Crystal record: Mn3Fe9Co4 (Pmmm)

The starting structure is that of Fe9Co7 (Pm-3m), with 3/7 of the Co replaced by Mn in one ordered arrangement.

How was it computed?
We optimised the atoms and lattice with plane-wave PBE in VASP, keeping the symmetry. For comparison we relaxed it with the machine-learned potential SevenNet-l3i5.

Computing times, on virtual CPUs of a shared server
Method | k-points | One run
PBE (VASP) | 6×6×6 | 5.9 min on 16 CPUs
SevenNet-l3i5 | n/a | 1.6 s on 1 CPU
One run is the wall time to compute the 16-atom cell from scratch, at fixed geometry with those k-points, plus any analysis of its bands, orbitals and charges, which differs between methods.

The density of states is a broadened average over interpolated bands, and can be 20% or more from the value at the Fermi level itself. The formation energy's elemental references include antiferromagnetic fcc Mn. The spins were started parallel, and another order may lie lower.

Where are the atoms?
The crystal is orthorhombic (Pmmm). Its primitive cell in extended XYZ format, in Å:
16
Lattice="0 5.6691 0 5.6789 0 0 0 0 -5.6664" pbc="T T T"
Mn 2.839 2.835 0
Mn 2.839 2.835 -2.833
Mn 2.839 0 0
Fe 4.255 4.251 -4.254
Fe 4.255 1.418 -4.254
Fe 1.423 1.418 -1.413
Fe 1.423 4.251 -4.254
Fe 4.255 4.251 -1.413
Fe 1.423 4.251 -1.413
Fe 1.423 1.418 -4.254
Fe 4.255 1.418 -1.413
Fe 0 0 0
Co 2.839 0 -2.833
Co 0 2.835 0
Co 0 2.835 -2.833
Co 0 0 -2.833

What does the calculation predict?
Formation energy (eV/atom): PBE gives 0.027, SevenNet-l3i5 gives −0.034
Spin moment per atom (μB): PBE gives 2.05
Volume per atom (Å³): PBE gives 11.40, SevenNet-l3i5 gives 11.35
Bulk modulus (GPa): SevenNet-l3i5 gives 174
Density of states within 0.4 eV of E_F (states/eV per atom): PBE gives 0.98

It has no band gap in PBE, and the states at the Fermi level are mainly Fe d and Mn d.

What is known of its stability?
At 0 K, SevenNet-l3i5 finds it unstable, with imaginary vibration at the zone centre (down to 50i cm⁻¹). In PBE it is unstable against its elements.